Relaxed structures: WGeSi

In WGeSi, every Si atom was replaced by Ti or Sn. Each began in the structure of WGeSi, and the atoms and the lattice relaxed within its symmetry.

WGeTi (C2/m), relaxed in PBEsol:
{"group": "C2/m", "cell": {"a": 11.78, "b": 3.341, "c": 5.371, "beta": 115.28}, "sites": [["Ge", "4i", 0.1356, 0.5, 0.1047], ["Ti", "4i", 0.1856, 0.5, 0.6478], ["W", "4i", 0.0092, 0, 0.2761]]}
